Relaxed structures: Ga4Al3As7

One point defect at a time was put into Ga4Al3As7: Ga vacancy (site 3 of 4); As vacancy (site 6 of 7); Ga-on-As antisite (site 6 of 7). The perfect cell has 56 atoms. Its lattice was held, and the atoms relaxed.

A neutral Ga vacancy (site 3 of 4) in Ga4Al3As7 (R3m), 56-atom cell, relaxed in r2SCAN:
55
Lattice="4.0117 6.9484 0 -8.0233 0 0 4.0117 -2.3161 22.9162" pbc="T T T"
As -6.014 1.159 0.822
As -2.008 1.159 0.822
As -4.011 4.629 0.822
As -0.001 4.633 0.811
Al -6.015 1.161 3.291
Al -2.01 1.161 3.29
Al -4.013 4.628 3.291
Al -0.002 4.633 3.278
As -4.012 2.317 4.133
As -0.001 2.32 4.104
As -2.005 5.79 4.104
As 2.002 5.79 4.104
Al -4.018 2.32 6.62
Al -0.005 2.32 6.578
Al -2.009 5.792 6.579
Al 2 5.792 6.578
As -4.017 -0.01 7.407
As -0.005 0.003 7.38
As -2 3.484 7.407
As 1.987 3.485 7.412
Ga -0.008 0.005 9.85
Ga -4.019 -0.046 9.895
Ga -1.969 3.504 9.895
Ga 1.95 3.506 9.901
As -2.017 1.165 10.654
As 2.003 1.166 10.65
As 4.003 4.631 10.65
As -0.016 4.641 10.87
Ga -1.965 1.134 13.111
Ga 1.99 1.148 13.104
Ga 4.012 4.651 13.104
As -2.098 -1.228 13.833
As 2.095 -1.209 13.824
As 0.014 2.431 13.833
As 4.024 2.309 13.881
Ga -2.009 -1.168 16.277
Ga 2.026 -1.17 16.273
Ga 0.007 2.324 16.277
Ga 4.018 2.313 16.33
As 0.007 -0.004 17.126
As -4.005 -0.009 17.157
As -1.995 3.473 17.157
As 2.008 3.473 17.158
Al 0 0 19.601
Al 4.014 -0.005 19.621
Al 2.007 3.473 19.623
Al 6.023 3.475 19.621
As -2.003 1.157 20.436
As 2.005 1.155 20.435
As 0.003 4.63 20.447
As 4.014 4.634 20.435
Ga 0 -2.314 22.899
Ga -2.004 1.157 22.9
Ga 2.004 1.157 22.899
Ga 0.001 4.632 22.912

A neutral Ga vacancy (site 3 of 4) in Ga4Al3As7 (R3m), 56-atom cell, relaxed in PBEsol:
55
Lattice="4.0074 6.9411 0 -8.0151 0.0001 -0.0002 4.008 -2.314 22.8849" pbc="T T T"
Ga -8.014 0 -0.001
As -6.006 1.16 0.818
As -2.009 1.16 0.818
As -4.007 4.621 0.818
As -0.001 4.628 0.795
Al -6.004 1.162 3.291
Al -2.011 1.161 3.29
Al -4.008 4.619 3.291
Al -0.001 4.628 3.266
As -0.001 2.319 4.102
As -2.002 5.783 4.101
As 1.999 5.782 4.102
As -4.007 2.314 4.154
Al -4.012 2.316 6.647
Al -0.004 2.32 6.577
Al -2.005 5.785 6.578
Al 1.996 5.784 6.577
As -4.012 -0.018 7.429
As -0.005 0.003 7.379
As -1.991 3.484 7.429
As 1.981 3.484 7.434
Ga -0.01 0.006 9.847
Ga -4.018 -0.072 9.914
Ga -1.946 3.516 9.914
Ga 1.927 3.515 9.92
As -2.02 1.166 10.653
As 2 1.166 10.652
As 3.998 4.626 10.652
As -0.016 4.636 11.003
Ga -1.949 1.125 13.108
Ga 1.969 1.134 13.107
Ga 4.01 4.669 13.107
As -2.162 -1.262 13.77
As 2.168 -1.252 13.757
As 4.018 2.308 13.849
As 0.012 2.504 13.77
Ga -2.013 -1.171 16.218
Ga 2.034 -1.174 16.211
Ga 0.008 2.329 16.218
Ga 4.014 2.31 16.293
As 0.01 -0.006 17.047
As -4 -0.012 17.115
As -1.99 3.47 17.115
As 2.003 3.471 17.116
Al 0.001 -0.001 19.532
Al 4.01 -0.007 19.581
Al 2.003 3.471 19.583
Al 6.018 3.472 19.581
As -1.997 1.153 20.393
As 2 1.151 20.392
As 0.003 4.626 20.419
As 4.01 4.633 20.392
Ga 0.001 -2.31 22.857
Ga -2 1.155 22.857
Ga 2.001 1.154 22.857

A neutral As vacancy (site 6 of 7) in Ga4Al3As7 (R3m), 56-atom cell, spin-polarized, relaxed in r2SCAN:
55
Lattice="4.0117 6.9484 0 -8.0233 0 0 4.0117 -2.3161 22.9162" pbc="T T T"
Ga -4.006 -0.003 0.032
Ga -0.005 -0.003 0.031
Ga 2.006 3.48 0.031
Ga -2.004 3.473 0.147
As -6.017 1.158 0.838
As -2.006 1.117 0.931
As -4.046 4.652 0.928
As 0.036 4.653 0.931
Al -6.017 1.158 3.294
Al -2.005 1.073 3.413
Al -4.08 4.672 3.408
Al 0.074 4.674 3.413
As -4.017 2.311 4.117
As 0.007 2.312 4.117
As -2.005 5.798 4.117
Al 2.003 5.792 6.101
Al -4.026 2.309 6.566
Al 0.014 2.308 6.565
Al -2.007 5.807 6.566
As -3.948 -0.037 7.26
As -0.067 -0.038 7.259
As 2.005 3.551 7.259
As -2.006 3.474 7.351
Ga -3.982 -0.017 9.743
Ga -0.033 -0.018 9.741
Ga 2.005 3.512 9.741
Ga -2.006 3.474 9.803
As 2.004 1.159 10.517
As -2.007 1.154 10.616
As 0.003 4.635 10.616
As 4.007 4.635 10.615
Ga 2.005 1.159 13.009
Ga -2.006 1.152 13.078
Ga 0.005 4.635 13.078
Ga 4.007 4.635 13.077
As -2.005 -1.158 13.92
As 2.006 -1.147 13.883
As 0.008 2.311 13.883
As 4.002 2.311 13.883
Ga -2.005 -1.159 16.384
Ga 2.006 -1.15 16.35
Ga 0.007 2.312 16.351
Ga 4.005 2.312 16.35
As 0.007 0.004 17.209
As 4.006 0.003 17.208
As -2.006 3.474 17.173
As 2.006 3.467 17.209
Al 6.017 3.474 19.647
Al 0.011 0.006 19.684
Al 4.001 0.006 19.683
Al 2.006 3.461 19.684
As -2.006 1.164 20.483
As -0.005 4.629 20.483
As 4.017 4.629 20.484
As 2.007 1.157 20.554

A neutral As vacancy (site 6 of 7) in Ga4Al3As7 (R3m), 56-atom cell, spin-polarized, relaxed in PBEsol:
55
Lattice="4.0074 6.9411 0 -8.0151 0.0001 -0.0002 4.008 -2.314 22.8849" pbc="T T T"
Ga -4.002 -0.003 0.036
Ga -0.007 -0.003 0.036
Ga 2.003 3.478 0.036
Ga -2.003 3.47 0.19
As -6.012 1.157 0.838
As -2.005 1.106 0.948
As -4.051 4.653 0.946
As 0.043 4.653 0.948
Al -6.011 1.157 3.298
Al -2.003 1.032 3.433
Al -4.112 4.688 3.43
Al 0.108 4.689 3.433
As -4.008 2.312 4.11
As 0.002 2.313 4.109
As -2.003 5.785 4.11
Al 2.003 5.784 6.014
Al -4.026 2.303 6.558
Al 0.019 2.302 6.558
Al -2.003 5.805 6.558
As -3.924 -0.048 7.234
As -0.083 -0.049 7.233
As 2.004 3.567 7.233
As -2.003 3.47 7.339
Ga -3.971 -0.021 9.715
Ga -0.039 -0.022 9.714
Ga 2.003 3.515 9.714
Ga -2.004 3.471 9.786
As 2.002 1.158 10.473
As -2.004 1.152 10.598
As 0.004 4.63 10.598
As 4.003 4.63 10.598
Ga 2.003 1.157 12.969
Ga -2.004 1.149 13.058
Ga 0.007 4.631 13.058
Ga 4.002 4.63 13.058
As -2.003 -1.157 13.906
As 2.004 -1.142 13.856
As 0.011 2.307 13.856
As 3.995 2.306 13.856
Ga 2.004 -1.147 16.323
Ga 0.009 2.309 16.324
Ga 3.999 2.308 16.323
Ga -2.002 -1.158 16.371
As -2.004 3.471 17.138
As 0.01 0.005 17.187
As 4 0.005 17.187
As 2.004 3.459 17.187
Al 6.011 3.471 19.614
Al 0.016 0.009 19.666
Al 3.992 0.009 19.665
Al 2.004 3.452 19.666
As -2.004 1.164 20.459
As -0.007 4.623 20.459
As 4.014 4.623 20.46
As 2.005 1.156 20.561

A neutral Ga-on-As antisite (site 6 of 7) in Ga4Al3As7 (R3m), 56-atom cell, relaxed in r2SCAN:
56
Lattice="4.0117 6.9484 0 -8.0233 0 0 4.0117 -2.3161 22.9162" pbc="T T T"
As -6.018 1.158 0.811
As -2.006 1.179 0.764
As -3.993 4.622 0.764
As -0.018 4.622 0.764
Al -2.006 1.17 3.206
Al -4.001 4.626 3.206
Al -0.01 4.626 3.206
Al -6.017 1.158 3.269
As -4.016 2.313 4.104
As 0.005 2.313 4.104
As -2.006 5.796 4.104
Ga 2.006 5.79 4.212
Al -4.017 2.313 6.585
Al 0.005 2.313 6.585
Al -2.006 5.796 6.585
Al 2.005 5.791 6.644
As -4.024 0.007 7.424
As 0.012 0.007 7.424
As -2.006 3.474 7.374
As 2.006 3.46 7.424
Ga -2.006 3.474 9.835
Ga -4.029 0.01 9.867
Ga 0.017 0.01 9.867
Ga 2.006 3.455 9.867
As -2.006 1.16 10.655
As 2.006 1.158 10.711
As -0.002 4.632 10.655
As 4.013 4.632 10.655
Ga -2.006 1.162 13.101
Ga 2.006 1.158 13.145
Ga -0.003 4.63 13.101
Ga 4.015 4.63 13.101
As -2.006 -1.158 13.897
As 2.006 -1.164 13.924
As -0.005 2.319 13.924
As 4.017 2.319 13.924
Ga -2.006 -1.158 16.339
Ga 2.006 -1.163 16.366
Ga -0.004 2.319 16.366
Ga 4.016 2.319 16.366
As -4.007 -0.003 17.166
As -0.005 -0.003 17.166
As 2.006 3.48 17.166
As 6.018 3.474 17.192
Al -0.008 -0.005 19.616
Al 4.02 -0.005 19.616
Al 2.006 3.483 19.616
Al 6.018 3.474 19.643
As -2.006 1.154 20.436
As 2.006 1.158 20.375
As 0.003 4.634 20.436
As 4.009 4.634 20.436
Ga 2.006 1.158 22.815
Ga -4.008 -2.314 22.89
Ga -0.004 -2.314 22.89
Ga -2.006 1.153 22.89

A neutral Ga-on-As antisite (site 6 of 7) in Ga4Al3As7 (R3m), 56-atom cell, relaxed in PBEsol:
56
Lattice="4.0074 6.9411 0 -8.0151 0.0001 -0.0002 4.008 -2.314 22.8849" pbc="T T T"
As -6.011 1.157 0.808
As -2.004 1.18 0.758
As -3.987 4.616 0.759
As -0.02 4.616 0.758
Al -2.003 1.161 3.2
Al -4.003 4.625 3.2
Al -0.003 4.625 3.2
Al -6.011 1.157 3.266
As -4.009 2.312 4.097
As 0.003 2.312 4.097
As -2.003 5.787 4.097
Ga 2.004 5.784 4.213
Al -4.013 2.311 6.575
Al 0.005 2.311 6.575
Al -2.004 5.79 6.575
Al 2.003 5.784 6.641
As -4.021 0.008 7.419
As 0.012 0.007 7.419
As -2.004 3.471 7.367
As 2.004 3.456 7.419
Ga -2.004 3.471 9.823
Ga -4.027 0.011 9.858
Ga 0.019 0.011 9.858
Ga 2.004 3.449 9.858
As -2.004 1.159 10.64
As -0.002 4.627 10.64
As 4.009 4.627 10.64
As 2.004 1.157 10.704
Ga -2.003 1.161 13.082
Ga 2.004 1.157 13.134
Ga -0.004 4.625 13.082
Ga 4.012 4.625 13.082
As -2.003 -1.157 13.873
As 2.004 -1.165 13.905
As -0.006 2.317 13.905
As 4.014 2.317 13.905
Ga -2.003 -1.157 16.312
Ga 2.004 -1.163 16.344
Ga -0.005 2.316 16.344
Ga 4.013 2.316 16.344
As -4.001 -0.004 17.137
As -0.006 -0.004 17.136
As 2.004 3.477 17.136
As 6.012 3.47 17.167
Al -0.009 -0.006 19.586
Al 4.018 -0.006 19.586
Al 2.004 3.482 19.586
Al 6.012 3.47 19.618
As 2.004 1.157 20.34
As -2.003 1.153 20.411
As 0.004 4.629 20.411
As 4.004 4.629 20.41
Ga 2.004 1.157 22.775
Ga -4.003 -2.312 22.861
Ga -0.004 -2.312 22.861
Ga -2.003 1.152 22.861
